Relaxed structures: Ni2GeO4

In Ni2GeO4, one Ge atom in 4 was replaced by Ga or Sb. All runs used one cell of 28 atoms, in which the atoms and the lattice relaxed.

Ga substituting for Ge in Ni2GeO4 (Fd-3m), 1 in 4, spin-polarized, relaxed in PBEsol (VASP):
{"group": "P-4m2", "cell": {"a": 5.78, "c": 8.228}, "sites": [["Ga", "1d", 0, 0, 0.5], ["Ge", "1b", 0.5, 0.5, 0], ["Ge", "2g", 0, 0.5, 0.7492], ["Ni", "4j", 0, 0.2502, 0.1257], ["Ni", "4k", 0.2476, 0.5, 0.3743], ["O", "4j", 0, 0.2472, 0.8765], ["O", "4j", 0, 0.2647, 0.3672], ["O", "4k", 0.247, 0.5, 0.1254], ["O", "4k", 0.2561, 0.5, 0.6231]]}

Sb substituting for Ge in Ni2GeO4 (Fd-3m), 1 in 4, spin-polarized, relaxed in PBEsol (VASP):
{"group": "P-4m2", "cell": {"a": 5.856, "c": 8.315}, "sites": [["Ge", "1b", 0.5, 0.5, 0], ["Ge", "2g", 0, 0.5, 0.7497], ["Ni", "4j", 0, 0.2535, 0.1189], ["Ni", "4k", 0.2544, 0.5, 0.3694], ["O", "4j", 0, 0.2464, 0.8736], ["O", "4j", 0, 0.2755, 0.3565], ["O", "4k", 0.2483, 0.5, 0.1229], ["O", "4k", 0.2492, 0.5, 0.6211], ["Sb", "1d", 0, 0, 0.5]]}
